Computed properties of HgMn3STe3 (Amm2)

HgMn3STe3 was modelled from HgZn3STe3 (Amm2; itself made from ZnTe by substitution) by replacing Zn by Mn.

We optimised the atoms and lattice with plane-wave r2SCAN in our DFT code, keeping the symmetry. For comparison we relaxed it with PBEsol (our DFT code) and the machine-learned potential MACE-MPA-0.

Computing times, on virtual CPUs of a shared AMD EPYC server
Method | k-points | One run
r2SCAN (our DFT code) | 9×6×6 | 3.5 min on 2 CPUs
PBEsol (our DFT code) | 9×6×6 | 3.2 min on 1 CPU
r2SCAN+rVV10 (our DFT code) | 9×6×6 | 91 s on 2 CPUs
HSEsol (VASP) | 5×3×3 | not given
HSE06 (our DFT code) | 9×6×6 | 1.7 min on 16 CPUs
MACE-MPA-0 | n/a | under 1 s on 1 CPU
PBEsol+DMFT (w2dynamics) | 8×6×6 | not given
One run is the wall time to compute the 8-atom cell from scratch, at fixed geometry with those k-points, plus any analysis of its bands, orbitals and charges, which differs between methods. DMFT's k-points and times are for primitive cells, which can have fewer atoms, and one run covers its bands and all the iterations of its loop.

The formation energy's elemental references include antiferromagnetic fcc Mn and the S8 molecule. Bulk HgMn3STe3 was computed with parallel spins. At its relaxed geometry under PBEsol, the lower of two antiparallel starts ends about 190 meV per magnetic atom lower, so the moment, gap and stability given are not the ground state's.

The crystal is orthorhombic (Amm2). Its primitive cell in JSON:
{"lattice_angstrom": [[4.4393, 0.0, 0.0], [0.0, 4.4295, 6.1867], [0.0, -4.4295, 6.1867]], "species": ["S", "Mn", "Mn", "Mn", "Te", "Te", "Te", "Hg"], "fractional": [[0.0, 0.8788, 0.8788], [0.0, 0.7661, 0.2142], [0.5, 0.2584, 0.2584], [0.0, 0.2142, 0.7661], [0.5, 0.8823, 0.3616], [0.0, 0.3852, 0.3852], [0.5, 0.3616, 0.8823], [0.5, 0.7534, 0.7534]]}

Method | Formation energy (eV/atom) | Spin moment per atom (μB) | Volume per atom (Å³) | Bulk modulus (GPa)
r2SCAN | −0.521 | 1.87 | 30.41 | n/a
PBEsol | 0.005 | 1.81 | 28.74 | n/a
MACE-MPA-0 | −0.193 | n/a | 31.31 | 38

It has no band gap in r2SCAN. Dynamical mean-field theory (PBEsol+DMFT in w2dynamics; U = 6 eV and J = 0.76 eV on Mn d; a static U of 3 eV on S p and 2 eV on Te p) describes the paramagnet at 600 K. Such results depend on U and J, and a gap is typically 0.6 eV off. The paramagnet is an insulator, whose states are 26% Mn d just below the gap and 85% just above. It has a gap of about 0.5 eV and unscreened d moments of up to 4.4 μB.

At 0 K, r2SCAN finds no imaginary vibration at the zone centre.